Relaxed structures: Ru

Films of Ru with (10-10) faces were cut to different thicknesses. Each has the bulk's composition, and bare surfaces. The in-plane lattice was held at the bulk's, and all atoms relaxed.

Ru (P63/mmc), relaxed in LDA (VASP):
{"group": "P6_3/mmc", "cell": {"a": 2.679, "c": 4.222}, "sites": [["Ru", "2c", "1/3", "2/3", 0.25]]}

The (10-10) surface of Ru (P63/mmc), 4.6 Å film, relaxed in LDA (VASP):
4
Lattice="2.6795 0 0 0 4.2222 0 0 0 16.094" pbc="T T F"
Ru 1.34 3.167 6.641
Ru 0 1.056 7.274
Ru 0 3.167 8.82
Ru 1.34 1.056 9.453

The (10-10) surface of Ru (P63/mmc), 7.0 Å film, relaxed in LDA (VASP):
6
Lattice="2.6795 0 0 0 4.2222 0 0 0 18.4145" pbc="T T F"
Ru 1.34 3.167 6.631
Ru 0 1.056 7.266
Ru 0 3.167 8.841
Ru 1.34 1.056 9.573
Ru 1.34 3.167 11.149
Ru 0 1.056 11.784

The (10-10) surface of Ru (P63/mmc), 9.3 Å film, relaxed in LDA (VASP):
8
Lattice="2.6795 0 0 0 4.2222 0 0 0 20.735" pbc="T T F"
Ru 1.34 3.167 6.62
Ru 0 1.056 7.271
Ru 0 3.167 8.813
Ru 1.34 1.056 9.565
Ru 1.34 3.167 11.17
Ru 0 1.056 11.922
Ru 0 3.167 13.464
Ru 1.34 1.056 14.115

The (10-10) surface of Ru (P63/mmc), 11.6 Å film, relaxed in LDA (VASP):
10
Lattice="2.6795 0 0 0 4.2222 0 0 0 23.0555" pbc="T T F"
Ru 1.34 3.167 6.608
Ru 0 1.056 7.281
Ru 0 3.167 8.816
Ru 1.34 1.056 9.58
Ru 1.34 3.167 11.144
Ru 0 1.056 11.911
Ru 0 3.167 13.475
Ru 1.34 1.056 14.24
Ru 1.34 3.167 15.775
Ru 0 1.056 16.448
